Relaxed structures: Sr2MnFeO6

Hydrostatic pressure was applied to Sr2MnFeO6. The atoms and the lattice relaxed at each pressure.

Sr2MnFeO6 (Fm-3m), at 2.5 GPa, spin-polarized, relaxed in PBE (Quantum ESPRESSO):
{"group": "Fm-3m", "cell": {"a": 7.674}, "sites": [["Fe", "4b", 0, 0, 0.5], ["Mn", "4a", 0, 0, 0], ["O", "24e", 0, 0, 0.2506], ["Sr", "8c", 0.25, 0.25, 0.25]]}

Sr2MnFeO6 (Fm-3m), at 5 GPa, spin-polarized, relaxed in PBE (Quantum ESPRESSO):
{"group": "Fm-3m", "cell": {"a": 7.635}, "sites": [["Fe", "4b", 0, 0, 0.5], ["Mn", "4a", 0, 0, 0], ["O", "24e", 0, 0, 0.2507], ["Sr", "8c", 0.25, 0.25, 0.25]]}

Sr2MnFeO6 (Fm-3m), at 7.5 GPa, spin-polarized, relaxed in PBE (Quantum ESPRESSO):
{"group": "Fm-3m", "cell": {"a": 7.6}, "sites": [["Fe", "4b", 0, 0, 0.5], ["Mn", "4a", 0, 0, 0], ["O", "24e", 0, 0, 0.2508], ["Sr", "8c", 0.25, 0.25, 0.25]]}
